Relaxed structures from a DFT study of Bi on B's site in BN (P63/mmc)

They can include metastable forms and reference structures, such as a clean host or a free molecule. Learned potentials proposed many of the starting structures, and made any amorphous part.

A periodic cell (B47BiN48, charge +1, net moment 1 μB), relaxed in HSE06:
96
Lattice="3.7508 -6.4965 6.5286 -7.5016 0 6.5286 -5.001 -8.662 0" pbc="T T T"
B 0.005 -2.893 1.646
B -1.241 -5.053 1.692
N -1.247 -3.611 1.68
N 0.006 -1.445 1.703
B -3.69 -9.459 1.808
N -6.41 -8.025 1.784
N -2.494 -5.779 1.798
N -3.744 -3.573 1.819
B -2.497 -2.891 1.756
N -2.529 -1.47 1.762
B -1.293 -0.775 1.773
N -3.587 -8.041 1.92
B -2.408 -7.238 1.864
N -5.013 -5.594 1.934
B -3.723 -4.986 1.879
N -2.498 -11.552 4.746
N 1.252 -5.055 4.741
B -3.757 -12.27 4.774
N -4.997 -11.552 4.876
B -7.499 -10.107 4.922
B -5 -10.106 4.908
B -2.501 -10.102 4.855
N -8.753 -9.384 4.887
N -6.25 -9.386 4.923
N -3.748 -9.387 4.909
N -1.25 -9.386 4.883
B -8.747 -7.944 4.851
B -6.249 -7.941 4.921
B -3.753 -7.939 4.928
B -1.252 -7.94 4.912
N -7.504 -7.219 4.902
N -5.001 -7.219 4.943
N -2.499 -7.219 4.935
N 0.002 -7.218 4.881
B -7.502 -5.776 4.896
B -5.002 -5.778 4.928
B -2.501 -5.776 4.937
B -0.005 -5.778 4.851
N -6.254 -5.051 4.918
N -3.75 -5.052 4.939
N -1.247 -5.054 4.914
B -6.252 -3.609 4.9
B -3.75 -3.609 4.936
B -1.25 -3.611 4.912
N -5.002 -2.885 4.913
N -2.499 -2.888 4.936
B -4.996 -1.447 4.852
Bi -1.195 -13.682 7.2
N -6.255 -12.273 8.124
B -7.497 -11.554 8.105
N -7.488 -10.114 8.135
N -5.004 -10.101 8.145
B -6.246 -9.383 8.126
N -6.234 -7.941 8.117
N -3.76 -7.924 8.114
B -5.001 -7.209 8.086
B -2.511 -7.216 8.129
N -5.011 -5.771 8.076
N -2.519 -5.779 8.102
B -6.256 -5.052 8.102
B -3.761 -5.062 8.073
N -6.249 -3.613 8.123
N -3.74 -3.626 8.092
B -4.983 -2.921 8.142
N -3.763 -12.265 8.244
B -5.012 -11.541 8.164
B -8.723 -9.4 8.23
B -3.773 -9.353 8.182
N -1.263 -7.934 8.196
B -7.465 -7.219 8.184
B -0.021 -7.222 8.248
N -7.498 -5.777 8.155
B -1.285 -5.051 8.155
B -3.833 -13.722 8.293
N -9.959 -10.157 8.252
N -2.53 -10.052 8.3
B -1.259 -9.362 8.284
N -8.688 -7.953 8.296
N -0.059 -5.778 8.255
B -2.544 -11.471 8.354
N -8.753 -13.716 11.017
B -7.482 -14.45 11.125
B -8.753 -12.249 11.124
B -5.023 -5.787 11.124
N -6.254 -13.717 11.276
B -6.247 -12.269 11.296
N -7.504 -11.55 11.265
B -3.752 -7.947 11.293
N -5.002 -7.217 11.262
N -2.501 -7.216 11.269
N -5.005 -11.55 11.392
B -7.503 -10.101 11.365
B -5.003 -10.106 11.394
N -6.253 -9.384 11.395
N -3.753 -9.381 11.393
B -6.257 -7.942 11.363

A periodic cell (B47BiN48), relaxed in HSE06:
96
Lattice="3.7508 -6.4965 6.5286 -7.5016 0 6.5286 -5.001 -8.662 0" pbc="T T T"
Bi -4.969 -7.215 0.72
B -1.254 -5.057 1.69
N -1.249 -3.611 1.689
B 0.001 -2.883 1.67
N -2.501 -5.781 1.81
N -3.744 -3.575 1.82
B -2.501 -2.888 1.761
N -2.526 -1.467 1.791
N 0.005 -1.442 1.778
B -3.69 -9.434 1.881
B -2.427 -7.248 1.904
B -3.746 -4.998 1.914
B -1.294 -0.754 1.875
N -6.398 -8.014 1.956
N -3.595 -8.033 2.022
N -5.012 -5.612 1.997
N -2.496 -11.556 4.726
N 1.257 -5.055 4.709
B -3.752 -12.272 4.763
B -8.756 -7.939 4.849
B 0.003 -5.776 4.836
B -5.003 -1.441 4.843
N -4.996 -11.553 4.882
B -7.501 -10.105 4.93
B -4.999 -10.107 4.923
B -2.499 -10.109 4.852
N -8.756 -9.382 4.885
N -6.251 -9.386 4.945
N -3.746 -9.391 4.928
N -1.248 -9.388 4.872
B -6.25 -7.939 4.936
B -3.752 -7.941 4.937
B -1.248 -7.941 4.907
N -7.508 -7.218 4.921
N -2.495 -7.22 4.946
N 0.005 -7.218 4.863
B -7.504 -5.775 4.91
B -5.001 -5.779 4.941
B -2.498 -5.776 4.944
N -6.255 -5.051 4.938
N -1.243 -5.054 4.912
B -6.253 -3.609 4.905
B -3.751 -3.609 4.94
B -1.248 -3.611 4.915
N -5.003 -2.882 4.912
N -2.499 -2.887 4.941
N -5.001 -7.22 4.971
N -3.748 -5.052 4.952
N -5.011 -5.77 8.029
N -2.516 -5.778 8.04
B -3.758 -5.059 8.023
N -3.742 -3.622 8.039
N -6.252 -12.273 8.097
B -7.496 -11.554 8.072
N -7.488 -10.113 8.114
N -5 -10.104 8.133
B -6.244 -9.385 8.107
N -6.234 -7.942 8.094
N -3.758 -7.925 8.087
B -5 -7.209 8.053
B -2.506 -7.216 8.095
N -7.502 -5.775 8.139
B -1.279 -5.053 8.122
B -6.259 -5.05 8.078
N -6.252 -3.61 8.116
B -4.985 -2.913 8.127
B -5 -11.549 8.162
B -8.727 -9.398 8.227
B -3.766 -9.357 8.171
N -1.261 -7.935 8.181
B -7.47 -7.219 8.167
N -3.756 -12.268 8.282
N -9.962 -10.154 8.268
N -2.528 -10.055 8.308
B -1.258 -9.368 8.282
N -8.69 -7.952 8.297
B -0.017 -7.221 8.253
N -0.056 -5.777 8.26
B -3.818 -13.732 8.373
B -2.52 -11.483 8.406
N -8.753 -13.714 10.892
B -7.501 -14.437 11.076
B -8.753 -12.269 11.077
B -5.004 -5.776 11.067
N -6.26 -13.715 11.25
N -7.507 -11.553 11.235
N -5 -7.213 11.225
N -2.503 -7.212 11.238
B -6.252 -12.27 11.282
B -7.503 -10.107 11.347
B -6.251 -7.939 11.34
B -3.752 -7.942 11.272
N -5.007 -11.549 11.391
B -5.003 -10.105 11.387
N -6.252 -9.383 11.377
N -3.753 -9.379 11.386

A periodic cell (B47BiN48, charge -1, net moment 1 μB), relaxed in HSE06:
96
Lattice="3.7508 -6.4965 6.5286 -7.5016 0 6.5286 -5.001 -8.662 0" pbc="T T T"
B -1.298 -0.733 1.088
N -0.01 -1.44 1.319
B -3.76 -5.015 1.414
N -3.742 -3.576 1.514
B -2.493 -2.874 1.542
B -0.003 -2.875 1.517
N -2.503 -1.44 1.469
N -3.636 -8.033 1.557
B -2.469 -7.239 1.568
N -2.51 -5.775 1.569
B -1.26 -5.056 1.623
N -1.248 -3.607 1.567
Bi -5.241 -7.199 2.596
B -3.754 -12.277 4.873
N -5.008 -11.536 4.858
N -2.501 -11.542 4.875
B -2.497 -10.107 4.906
N -1.248 -9.38 4.876
B -1.242 -7.936 4.933
N 0.003 -7.215 4.892
B 0.01 -5.761 4.887
N -1.258 -5.047 4.887
N 1.236 -5.037 4.932
B -6.247 -3.614 4.944
B -1.252 -3.604 4.888
N -4.998 -2.889 4.939
N -2.503 -2.882 4.935
B -5.006 -1.439 4.927
B -7.503 -10.103 4.994
B -5.004 -10.105 5
N -8.749 -9.381 4.964
N -3.753 -9.376 5.017
B -8.752 -7.937 4.994
B -7.499 -5.778 5.049
B -2.496 -5.769 5.023
B -3.751 -3.609 4.985
N -6.252 -9.384 5.112
N -7.498 -7.221 5.13
N -2.498 -7.216 5.066
N -6.242 -5.06 5.066
N -3.746 -5.05 5.1
B -3.738 -7.944 5.2
B -4.991 -5.778 5.194
B -6.254 -7.948 5.265
N -4.995 -7.23 5.405
B 2.495 -5.781 5.409
N -2.711 -14.558 7.035
B -3.811 -13.749 7.556
N -1.266 -12.124 7.715
N -3.757 -12.274 7.758
B -2.511 -11.477 7.756
B -4.987 -11.559 8.024
N -9.969 -10.148 8.04
N -2.521 -10.054 7.982
B -11.216 -9.426 7.957
B -0.002 -7.214 8.042
N -0.016 -5.771 7.988
N -6.241 -12.272 8.132
B -8.734 -9.398 8.13
B -3.758 -9.36 8.142
B -1.251 -9.364 8.066
N -8.714 -7.952 8.127
B -1.25 -5.052 8.146
B -4.986 -2.911 8.139
B -7.491 -11.559 8.19
N -7.486 -10.117 8.192
N -4.993 -10.111 8.151
B -6.24 -9.39 8.221
N -1.249 -7.927 8.166
B -7.483 -7.222 8.217
B -2.498 -7.212 8.243
N -7.503 -5.775 8.224
B -6.256 -5.048 8.249
N -6.253 -3.607 8.161
N -3.738 -3.623 8.216
N -6.238 -7.944 8.27
N -3.751 -7.928 8.271
B -4.997 -7.208 8.3
N -5.004 -5.768 8.294
N -2.496 -5.773 8.261
B -3.748 -5.059 8.279
N -6.246 -9.391 11.336
N -6.242 -13.713 11.437
B -6.247 -12.272 11.413
N -7.493 -11.55 11.361
N -4.988 -11.556 11.437
B -7.496 -10.111 11.356
B -4.995 -10.111 11.379
N -3.741 -9.397 11.381
B -6.233 -7.938 11.391
B -3.757 -7.941 11.419
N -2.497 -7.218 11.449
B -7.514 -14.424 11.478
N -8.739 -13.708 11.537
B -8.747 -12.289 11.45
N -4.995 -7.239 11.463

A periodic cell (B47BiN48, charge -2), relaxed in HSE06:
96
Lattice="3.7508 -6.4965 6.5286 -7.5016 0 6.5286 -5.001 -8.662 0" pbc="T T T"
B -1.294 -0.708 1.105
B -3.769 -5.026 1.4
N -0.01 -1.424 1.353
B -3.733 -9.395 1.54
N -3.74 -3.581 1.514
B -0.003 -2.863 1.518
N -2.499 -1.436 1.505
N -2.509 -5.776 1.583
B -1.26 -5.056 1.616
N -1.245 -3.606 1.56
B -2.491 -2.872 1.555
B -2.478 -7.238 1.662
N -3.649 -8.013 1.781
Bi -5.3 -7.062 2.743
B -3.754 -12.276 4.85
N -5.007 -11.535 4.853
N -2.499 -11.544 4.857
B -2.497 -10.111 4.916
N -1.248 -9.379 4.878
B -1.245 -7.932 4.933
N 0.003 -7.214 4.877
B -4.964 -5.816 4.913
B 0.01 -5.757 4.869
N -1.251 -5.042 4.891
N 1.234 -5.034 4.881
B -6.247 -3.624 4.926
B -1.252 -3.6 4.896
N -4.999 -2.886 4.926
B -5.008 -1.44 4.937
B -7.503 -10.103 5.035
B -5.004 -10.109 5.031
N -8.751 -9.381 4.996
B -8.749 -7.934 5.028
B -7.492 -5.771 5.049
B -2.494 -5.759 5.025
N -6.247 -5.059 5.007
B -3.747 -3.612 4.99
N -2.5 -2.879 4.958
N -3.748 -9.386 5.053
N -2.499 -7.214 5.065
N -3.724 -5.036 5.077
N -6.254 -9.399 5.167
B -3.741 -7.951 5.218
N -7.502 -7.219 5.166
B -6.246 -7.954 5.278
N -4.994 -7.25 5.409
B 2.483 -5.79 5.387
N 2.251 -5.931 6.955
B -3.785 -13.766 7.55
N -1.259 -12.145 7.634
N -3.76 -12.277 7.707
B -2.5 -11.492 7.698
B -4.982 -11.565 7.997
N -2.515 -10.067 7.968
N -0.003 -5.774 8.015
N -6.239 -12.278 8.121
N -9.981 -10.134 8.088
N -4.989 -10.116 8.139
B -3.751 -9.37 8.13
B -1.248 -9.372 8.062
B 0.002 -7.217 8.066
B -1.241 -5.059 8.145
B -4.989 -2.902 8.141
B -7.489 -11.561 8.182
N -7.487 -10.118 8.197
B -8.74 -9.397 8.162
B -6.237 -9.395 8.212
N -8.716 -7.952 8.164
N -1.248 -7.934 8.175
B -7.483 -7.222 8.213
B -2.495 -7.216 8.238
N -7.5 -5.775 8.212
B -6.251 -5.046 8.226
N -6.254 -3.602 8.151
N -3.738 -3.621 8.201
N -6.237 -7.949 8.259
N -3.746 -7.935 8.26
B -4.994 -7.211 8.272
N -5.001 -5.772 8.272
N -2.493 -5.777 8.251
B -3.748 -5.06 8.253
N -6.249 -9.392 11.327
B -8.747 -12.293 11.449
B -6.246 -12.271 11.425
N -7.493 -11.55 11.359
B -7.499 -10.111 11.353
B -4.995 -10.11 11.377
N -3.743 -9.397 11.376
B -6.234 -7.939 11.363
B -3.76 -7.942 11.399
N -4.996 -7.242 11.406
N -2.5 -7.218 11.448
B -7.515 -14.424 11.472
N -8.74 -13.712 11.515
N -6.243 -13.711 11.454
N -4.992 -11.552 11.451

A periodic cell (B47BiN48, charge +2, net moment 2 μB), relaxed in HSE06:
96
Lattice="3.7508 -6.4965 6.5286 -7.5016 0 6.5286 -5.001 -8.662 0" pbc="T T T"
B -1.287 -0.757 1.238
N -3.609 -8.017 1.419
N -2.488 -5.769 1.446
B -3.706 -5 1.391
N -0.001 -1.447 1.374
N -1.248 -3.606 1.527
B -2.49 -2.882 1.457
B 0.004 -2.894 1.52
B -1.23 -5.044 1.554
Bi -5.159 -7.353 2.731
N -0.005 -7.218 4.848
N 1.246 -5.047 4.822
B -3.753 -12.268 4.867
N -5.003 -11.541 4.926
N -2.502 -11.542 4.875
B -2.498 -10.102 4.947
N -8.748 -9.382 4.937
N -1.25 -9.382 4.903
B -1.249 -7.939 4.938
B -0.003 -5.773 4.856
N -1.255 -5.051 4.912
B -6.248 -3.608 4.947
B -1.252 -3.606 4.925
N -4.998 -2.888 4.92
N -2.501 -2.883 4.938
B -5 -1.443 4.887
B -7.504 -10.105 4.993
B -8.749 -7.942 4.967
B -2.495 -5.769 5.049
B -3.751 -3.605 4.977
B -5 -10.109 5.067
N -6.249 -9.376 5.125
N -3.751 -9.374 5.086
N -7.492 -7.219 5.107
N -2.504 -7.217 5.083
B -7.502 -5.77 5.053
N -6.243 -5.057 5.087
N -3.752 -5.054 5.094
B -6.26 -7.945 5.317
B -3.735 -7.943 5.284
B -4.996 -5.758 5.286
N -4.995 -7.213 5.468
N -2.624 -14.491 7.672
B -3.825 -13.721 7.819
B -2.562 -11.485 7.935
B -11.216 -9.464 7.866
N 1.229 -7.954 7.9
B -9.911 -7.205 7.929
N -3.768 -12.27 7.975
N -1.257 -12.123 8.011
N -9.977 -10.137 8.009
N 0.007 -10.083 7.984
B -0.02 -7.222 7.98
N -0.047 -5.779 7.962
B -5.02 -11.546 8.122
N -2.524 -10.072 8.054
B -8.728 -9.395 8.092
B -1.257 -9.366 8.052
N -8.71 -7.943 8.064
N -1.261 -7.94 8.113
B -1.278 -5.052 8.121
B -4.99 -2.914 8.141
N -6.26 -12.273 8.163
B -7.504 -11.556 8.2
N -7.499 -10.11 8.196
N -5.006 -10.106 8.209
B -6.251 -9.381 8.24
B -3.775 -9.36 8.191
B -7.473 -7.21 8.196
B -2.51 -7.215 8.209
N -7.499 -5.771 8.191
N -2.512 -5.778 8.224
B -6.25 -5.049 8.232
N -6.252 -3.606 8.158
N -3.749 -3.618 8.221
N -6.245 -7.94 8.271
N -3.758 -7.93 8.265
B -5.002 -7.208 8.287
N -5.007 -5.767 8.283
B -3.755 -5.057 8.261
N -8.749 -13.712 11.332
B -6.252 -7.94 11.347
N -5 -7.218 11.338
B -5 -5.771 11.345
B -7.501 -14.435 11.362
N -6.243 -13.715 11.415
B -8.751 -12.272 11.361
B -6.245 -12.271 11.401
N -7.497 -11.55 11.382
N -4.992 -11.552 11.438
B -7.498 -10.105 11.38
B -4.997 -10.106 11.389
N -6.249 -9.385 11.358
N -3.745 -9.389 11.389
B -3.751 -7.942 11.354
N -2.498 -7.218 11.378

A periodic cell (B47BiN48, charge -4), relaxed in HSE06:
96
Lattice="3.7508 -6.4965 6.5286 -7.5016 0 6.5286 -5.001 -8.662 0" pbc="T T T"
B -3.77 -5.018 1.141
B -1.29 -0.72 1.147
N -3.655 -7.995 1.162
N -2.488 -5.768 1.257
N -0.001 -1.456 1.264
B -1.26 -5.066 1.491
N -1.239 -3.616 1.542
B 0.006 -2.873 1.494
N -3.738 -3.614 1.595
B -2.49 -2.894 1.607
N -2.491 -1.453 1.593
Bi -4.941 -7.198 2.875
B -3.787 -7.916 4.825
B -3.743 -12.276 4.894
N -2.518 -11.55 4.937
N -5.016 -11.546 4.876
N -1.25 -9.386 4.921
N 0.013 -7.219 4.937
B 0.019 -5.763 4.923
N -1.251 -5.048 4.946
N 1.239 -5.046 4.932
B -1.248 -3.609 4.935
B -5.007 -1.441 4.914
B -7.499 -10.102 5.027
B -4.996 -10.109 5.024
B -2.522 -10.123 4.956
N -8.753 -9.382 4.959
N -3.759 -9.404 5.031
B -8.765 -7.928 4.974
B -1.249 -7.936 4.986
B -7.505 -5.771 5.038
B -6.253 -3.613 4.976
B -3.747 -3.619 5.048
N -4.998 -2.891 4.97
N -2.504 -2.887 4.984
N -6.262 -9.398 5.147
N -7.525 -7.21 5.121
N -2.475 -7.209 5.089
B -2.488 -5.783 5.087
N -6.264 -5.035 5.141
B -6.257 -7.934 5.175
B -5.006 -5.777 5.205
N -3.738 -5.043 5.187
B -1.236 -12.261 5.435
N -5.031 -7.204 5.415
B 2.502 -5.794 5.439
N -1.23 -11.947 7.014
N 2.235 -5.949 7.022
B -3.763 -13.77 7.619
B -2.457 -11.511 7.619
N -3.733 -12.282 7.7
B -11.221 -9.382 7.836
B -9.987 -7.247 7.835
B -4.954 -11.578 8.016
N -9.976 -10.135 8.059
N -2.489 -10.119 8.123
B -8.738 -9.395 8.123
N -8.716 -7.952 8.066
N 0.013 -5.78 8.115
N -6.223 -12.283 8.161
B -7.477 -11.565 8.228
N -7.481 -10.121 8.208
N -4.977 -10.129 8.167
B -6.227 -9.402 8.219
B -3.728 -9.4 8.204
B -1.238 -9.396 8.172
B -7.483 -7.23 8.171
B 0.015 -7.226 8.168
N -7.497 -5.783 8.169
B -6.247 -5.056 8.238
B -1.228 -5.066 8.213
N -6.243 -3.612 8.162
B -4.983 -2.901 8.179
N -6.232 -7.956 8.265
N -3.735 -7.953 8.305
N -1.238 -7.949 8.27
B -4.984 -7.226 8.286
B -2.487 -7.228 8.296
N -4.992 -5.78 8.303
N -2.485 -5.784 8.303
B -3.739 -5.062 8.313
N -3.729 -3.621 8.255
B -4.996 -10.11 11.346
N -6.243 -9.389 11.317
N -6.248 -13.711 11.4
B -6.255 -12.265 11.394
N -7.475 -11.542 11.429
N -4.986 -11.55 11.373
B -7.501 -10.12 11.384
N -3.742 -9.396 11.365
B -6.23 -7.939 11.395
B -3.753 -7.941 11.393
N -4.989 -7.247 11.442
N -2.496 -7.227 11.396
B -7.538 -14.416 11.491
N -8.737 -13.725 11.611

A periodic cell (B47BiN48, charge -3, net moment 1 μB), relaxed in HSE06:
96
Lattice="3.7508 -6.4965 6.5286 -7.5016 0 6.5286 -5.001 -8.662 0" pbc="T T T"
B -3.767 -5.021 1.156
B -1.288 -0.722 1.151
N -3.653 -7.996 1.258
N -2.488 -5.771 1.282
N 0.001 -1.453 1.287
B -1.256 -5.065 1.499
N -1.238 -3.616 1.542
B 0.007 -2.875 1.502
N -3.736 -3.615 1.581
B -2.489 -2.893 1.6
N -2.489 -1.453 1.579
Bi -5.052 -7.155 2.767
B -3.743 -12.276 4.892
N -5.013 -11.541 4.854
N -1.25 -9.385 4.935
N 0.006 -7.22 4.923
B 0.018 -5.762 4.911
N -1.256 -5.05 4.921
N 1.238 -5.044 4.94
B -1.25 -3.606 4.908
B -5.009 -1.439 4.912
N -2.517 -11.543 4.952
B -7.505 -10.104 5.007
B -5.008 -10.109 5
B -2.51 -10.123 4.952
N -8.753 -9.383 4.951
N -3.761 -9.384 5.022
B -8.762 -7.931 4.965
B -1.243 -7.942 4.978
B -7.502 -5.774 5.018
B -6.25 -3.615 4.96
B -3.749 -3.612 5.03
N -4.998 -2.891 4.958
N -2.504 -2.887 4.966
N -6.262 -9.398 5.125
B -3.761 -7.933 5.073
N -7.512 -7.215 5.093
N -2.492 -7.214 5.096
B -2.493 -5.771 5.071
N -6.254 -5.046 5.106
B -6.257 -7.945 5.15
B -4.996 -5.77 5.185
N -3.737 -5.042 5.174
B -1.234 -12.265 5.448
N -5.017 -7.211 5.381
B 2.504 -5.794 5.446
N -2.747 -14.598 7.039
N -1.234 -11.98 7.044
B -3.776 -13.769 7.606
B -2.468 -11.501 7.608
N -3.739 -12.28 7.693
B -11.219 -9.392 7.866
B -9.976 -7.243 7.865
B -4.959 -11.576 8.018
N -9.972 -10.138 8.054
N -2.492 -10.114 8.101
B -8.733 -9.397 8.117
N -8.711 -7.953 8.059
N 0.01 -5.78 8.096
N -6.223 -12.285 8.16
B -7.477 -11.566 8.224
N -7.478 -10.122 8.203
N -4.977 -10.127 8.167
B -6.226 -9.402 8.22
B -3.73 -9.397 8.208
B -1.235 -9.396 8.156
B -7.478 -7.231 8.168
B 0.016 -7.226 8.154
N -7.494 -5.784 8.167
B -6.246 -5.055 8.237
B -1.23 -5.066 8.209
N -6.241 -3.612 8.16
B -4.979 -2.903 8.171
N -6.229 -7.955 8.263
N -3.734 -7.951 8.309
N -1.235 -7.95 8.26
B -4.984 -7.225 8.305
B -2.483 -7.228 8.303
N -4.992 -5.78 8.304
N -2.484 -5.785 8.307
B -3.737 -5.064 8.317
N -3.728 -3.624 8.25
N -6.244 -9.389 11.322
N -6.246 -13.713 11.415
B -6.254 -12.267 11.409
N -4.984 -11.552 11.381
B -7.495 -10.124 11.398
B -4.995 -10.111 11.353
N -3.741 -9.397 11.367
B -6.229 -7.94 11.395
B -3.755 -7.941 11.401
N -2.497 -7.226 11.405
B -7.538 -14.417 11.489
N -7.476 -11.544 11.453
N -4.992 -7.245 11.452
N -8.736 -13.724 11.622

A periodic cell (B47BiN48, charge +2, net moment 2 μB), relaxed in DD-RSH-CAM:
96
Lattice="3.7508 -6.4965 6.5286 -7.5016 0 6.5286 -5.001 -8.662 0" pbc="T T T"
B -1.296 -0.759 1.276
N -3.596 -8.02 1.398
N -2.484 -5.768 1.402
B -3.689 -4.987 1.351
N -0.001 -1.444 1.389
B -1.225 -5.041 1.532
N -3.742 -3.585 1.455
N -1.245 -3.607 1.522
B -2.488 -2.882 1.465
B 0.005 -2.894 1.525
Bi -5.129 -7.325 2.727
N 1.246 -5.048 4.845
B -3.754 -12.269 4.883
N -5.003 -11.542 4.937
N -2.501 -11.544 4.892
N -8.748 -9.383 4.944
N -1.251 -9.381 4.91
B -1.25 -7.939 4.943
N -0.005 -7.217 4.862
B -0.004 -5.772 4.873
N -1.256 -5.05 4.925
B -1.252 -3.606 4.936
N -4.999 -2.889 4.933
N -2.501 -2.884 4.949
B -4.999 -1.445 4.898
B -7.503 -10.106 4.992
B -2.497 -10.102 4.95
B -8.747 -7.944 4.963
B -7.501 -5.772 5.041
B -2.497 -5.77 5.047
B -6.249 -3.607 4.952
B -3.751 -3.606 4.984
B -5 -10.108 5.059
N -6.248 -9.375 5.11
N -3.751 -9.374 5.079
N -7.49 -7.22 5.091
N -2.505 -7.218 5.078
N -6.243 -5.057 5.077
N -3.754 -5.054 5.092
B -6.258 -7.944 5.298
B -3.737 -7.942 5.271
B -4.998 -5.76 5.272
N -4.996 -7.214 5.441
N -2.625 -14.494 7.725
B -3.83 -13.728 7.848
B -2.581 -11.478 7.913
B -11.215 -9.48 7.858
N 1.226 -7.957 7.925
B -9.892 -7.199 7.891
N -3.772 -12.27 7.973
N -1.255 -12.111 7.973
N -9.98 -10.141 8.021
B -1.261 -9.369 8.05
B -0.024 -7.224 8
N -0.05 -5.782 7.978
B -5.028 -11.544 8.117
N -2.529 -10.074 8.053
B -8.733 -9.395 8.09
N -8.707 -7.94 8.057
N -1.262 -7.946 8.112
B -1.281 -5.052 8.119
B -4.989 -2.92 8.143
N -6.265 -12.273 8.157
B -7.507 -11.553 8.193
N -7.505 -10.107 8.188
N -5.012 -10.105 8.195
B -6.256 -9.382 8.227
B -3.78 -9.361 8.183
N -3.757 -7.933 8.25
B -7.466 -7.209 8.183
B -2.509 -7.217 8.2
N -7.497 -5.769 8.17
N -2.512 -5.78 8.213
B -3.754 -5.06 8.246
B -6.247 -5.05 8.216
N -6.253 -3.607 8.153
N -3.748 -3.621 8.214
N -6.242 -7.94 8.255
B -5 -7.209 8.27
N -5.006 -5.769 8.268
B -7.501 -14.436 11.374
N -8.749 -13.713 11.355
N -6.243 -13.716 11.426
B -8.751 -12.272 11.374
B -6.245 -12.271 11.407
N -4.993 -11.553 11.443
N -7.497 -11.55 11.395
B -7.499 -10.104 11.389
B -4.998 -10.107 11.398
N -6.249 -9.385 11.37
N -3.746 -9.388 11.401
B -6.253 -7.94 11.363
B -3.751 -7.942 11.372
N -5.001 -7.219 11.36
N -2.497 -7.219 11.398
B -5.001 -5.772 11.364

A periodic cell (B47BiN48, charge +1, net moment 1 μB), relaxed in DD-RSH-CAM:
96
Lattice="3.7508 -6.4965 6.5286 -7.5016 0 6.5286 -5.001 -8.662 0" pbc="T T T"
B -1.229 -5.05 1.73
N -1.244 -3.609 1.702
B 0.009 -2.882 1.665
N 0.006 -1.436 1.739
B -3.693 -9.431 1.847
N -3.741 -3.586 1.84
B -2.487 -2.886 1.764
N -2.525 -1.466 1.78
B -1.288 -0.755 1.835
N -6.397 -8.005 1.891
B -2.413 -7.249 1.914
N -2.481 -5.777 1.882
N -3.597 -8.016 1.971
N -5.01 -5.587 2.003
B -3.678 -4.988 2.002
B -3.753 -12.271 4.748
N -2.496 -11.556 4.714
N 1.257 -5.055 4.707
B -2.499 -10.107 4.832
B -8.754 -7.942 4.837
B 0.002 -5.777 4.832
B -5 -1.44 4.835
N -4.996 -11.553 4.87
B -7.5 -10.105 4.918
B -4.999 -10.107 4.905
N -8.754 -9.382 4.874
N -6.25 -9.385 4.926
N -3.747 -9.389 4.908
N -1.249 -9.387 4.861
B -6.251 -7.941 4.924
B -3.751 -7.942 4.926
B -1.249 -7.941 4.895
N -7.508 -7.218 4.904
N -2.497 -7.219 4.933
N 0.003 -7.218 4.858
B -7.507 -5.776 4.896
B -5.002 -5.779 4.945
B -2.495 -5.777 4.937
N -6.255 -5.051 4.91
N -3.749 -5.052 4.931
N -1.244 -5.054 4.909
B -6.254 -3.605 4.893
B -3.75 -3.605 4.933
B -1.247 -3.61 4.908
N -5.003 -2.882 4.9
N -2.498 -2.887 4.931
N -5.001 -7.218 4.951
Bi -1.209 -13.718 7.174
N -5.009 -5.773 8.049
N -6.259 -12.278 8.125
B -7.502 -11.555 8.092
N -7.489 -10.115 8.127
B -6.25 -9.385 8.12
N -6.236 -7.943 8.108
N -3.759 -7.932 8.098
B -5.002 -7.212 8.069
B -2.511 -7.221 8.113
N -2.518 -5.784 8.07
B -3.76 -5.059 8.053
B -1.284 -5.058 8.146
B -6.253 -5.049 8.097
N -6.249 -3.608 8.126
N -3.745 -3.622 8.062
B -4.986 -2.908 8.137
B -5.023 -11.547 8.199
N -5.006 -10.107 8.151
B -8.724 -9.399 8.227
B -3.779 -9.36 8.177
N -1.264 -7.948 8.196
B -7.467 -7.219 8.184
N -7.494 -5.775 8.163
N -3.773 -12.27 8.347
N -9.965 -10.144 8.259
N -2.531 -10.069 8.321
B -1.259 -9.37 8.305
N -8.688 -7.953 8.299
B -0.02 -7.228 8.257
N -0.059 -5.785 8.266
B -3.83 -13.738 8.376
B -2.587 -11.473 8.482
N -8.753 -13.716 10.892
B -7.496 -14.44 11.06
B -8.753 -12.265 11.061
B -5.009 -5.779 11.057
N -6.259 -13.716 11.242
N -7.507 -11.553 11.226
N -5 -7.213 11.224
N -2.503 -7.212 11.235
B -6.251 -12.269 11.267
B -7.504 -10.104 11.333
B -6.254 -7.94 11.334
B -3.753 -7.943 11.263
N -5.007 -11.549 11.38
B -5.004 -10.105 11.376
N -6.253 -9.383 11.37
N -3.754 -9.38 11.374
